Relaxed structures: GeP

Biaxial strain was applied to a sheet of GeP in its plane. Positive strain is tensile. Only the atoms relaxed in the strained cells.

A sheet of GeP, relaxed in r2SCAN (VASP):
12
Lattice="10.7638 -0.0051 0 -0.6071 3.5689 0 0 0 17.926" pbc="T T F"
P 8.036 1.367 6.517
P 4.491 2.6 7.213
P 0.822 0.14 7.261
Ge 6.754 2.985 7.62
Ge 9.931 1.689 7.845
Ge 4.398 0.748 8.657
Ge 2.065 0.351 9.269
Ge 6.688 2.974 10.081
Ge 9.865 1.678 10.306
P 5.64 0.959 10.665
P 1.365 2.068 10.713
P 8.583 3.296 11.409

A sheet of GeP, -1% biaxial strain in its plane, relaxed in r2SCAN (VASP):
12
Lattice="10.6562 -0.0051 0 -0.601 3.5334 0 0 0 17.926" pbc="T T F"
P 7.966 1.355 6.497
P 4.434 2.572 7.192
P 0.834 0.142 7.265
Ge 6.689 2.956 7.609
Ge 9.835 1.673 7.851
Ge 4.35 0.74 8.645
Ge 2.047 0.348 9.281
Ge 6.618 2.944 10.075
Ge 9.764 1.661 10.317
P 5.564 0.946 10.661
P 1.363 2.05 10.734
P 8.487 3.261 11.429

A sheet of GeP, -1% biaxial strain in its plane, relaxed in PBEsol (GPAW):
12
Lattice="10.6288 -0.0062 0 -0.5999 3.5264 0 0 0 17.926" pbc="T T F"
P 7.944 1.351 6.462
P 0.839 0.143 7.248
P 4.413 2.565 7.173
Ge 6.674 2.95 7.606
Ge 9.799 1.667 7.851
Ge 4.346 0.739 8.648
Ge 2.035 0.346 9.278
Ge 6.611 2.939 10.075
Ge 9.736 1.656 10.32
P 5.542 0.943 10.678
P 1.368 2.047 10.753
P 8.466 3.254 11.464

A sheet of GeP, -0.5% biaxial strain in its plane, relaxed in r2SCAN (VASP):
12
Lattice="10.71 -0.0052 0 -0.6041 3.5512 0 0 0 17.926" pbc="T T F"
P 8.001 1.361 6.507
P 4.462 2.586 7.202
P 0.828 0.141 7.263
Ge 6.721 2.97 7.615
Ge 9.883 1.681 7.848
Ge 4.374 0.744 8.651
Ge 2.056 0.35 9.275
Ge 6.652 2.959 10.078
Ge 9.815 1.67 10.311
P 5.602 0.953 10.663
P 1.364 2.059 10.724
P 8.535 3.279 11.419

A sheet of GeP, -0.5% biaxial strain in its plane, relaxed in PBEsol (GPAW):
12
Lattice="10.6824 -0.0062 0 -0.6029 3.5442 0 0 0 17.926" pbc="T T F"
P 7.978 1.357 6.473
P 0.833 0.142 7.247
P 4.442 2.579 7.184
Ge 6.707 2.964 7.612
Ge 9.847 1.675 7.848
Ge 4.369 0.743 8.654
Ge 2.044 0.348 9.272
Ge 6.646 2.954 10.079
Ge 9.786 1.665 10.314
P 5.58 0.949 10.68
P 1.369 2.056 10.742
P 8.514 3.272 11.453

A sheet of GeP, +0.5% biaxial strain in its plane, relaxed in r2SCAN (VASP):
12
Lattice="10.8176 -0.0052 0 -0.6102 3.5869 0 0 0 17.926" pbc="T T F"
P 8.071 1.373 6.527
P 4.519 2.614 7.222
P 0.816 0.139 7.259
Ge 6.786 3 7.625
Ge 9.979 1.698 7.842
Ge 4.421 0.752 8.663
Ge 2.073 0.353 9.263
Ge 6.723 2.989 10.084
Ge 9.917 1.687 10.302
P 5.679 0.966 10.667
P 1.366 2.078 10.704
P 8.631 3.314 11.399

A sheet of GeP, +0.5% biaxial strain in its plane, relaxed in PBEsol (GPAW):
12
Lattice="10.7898 -0.0063 0 -0.609 3.5798 0 0 0 17.926" pbc="T T F"
P 8.048 1.369 6.494
P 0.82 0.139 7.243
P 4.499 2.607 7.206
Ge 6.771 2.994 7.623
Ge 9.943 1.691 7.842
Ge 4.416 0.751 8.666
Ge 2.062 0.351 9.26
Ge 6.716 2.984 10.084
Ge 9.887 1.682 10.303
P 5.658 0.962 10.683
P 1.37 2.075 10.72
P 8.611 3.306 11.432

A sheet of GeP, +1% biaxial strain in its plane, relaxed in r2SCAN (VASP):
12
Lattice="10.8714 -0.0052 0 -0.6132 3.6048 0 0 0 17.926" pbc="T T F"
P 8.106 1.379 6.536
P 4.546 2.628 7.232
P 0.809 0.138 7.258
Ge 6.817 3.014 7.629
Ge 10.026 1.706 7.84
Ge 4.445 0.756 8.669
Ge 2.082 0.354 9.257
Ge 6.759 3.004 10.086
Ge 9.968 1.696 10.297
P 5.718 0.973 10.668
P 1.367 2.087 10.694
P 8.679 3.331 11.39

A sheet of GeP, +1% biaxial strain in its plane, relaxed in PBEsol (GPAW):
12
Lattice="10.8435 -0.0063 0 -0.612 3.5977 0 0 0 17.926" pbc="T T F"
P 8.083 1.375 6.504
P 0.813 0.138 7.242
P 4.528 2.621 7.216
Ge 6.804 3.008 7.627
Ge 9.991 1.699 7.839
Ge 4.44 0.755 8.672
Ge 2.07 0.352 9.254
Ge 6.751 2.999 10.087
Ge 9.938 1.69 10.299
P 5.697 0.969 10.684
P 1.37 2.084 10.71
P 8.659 3.324 11.422
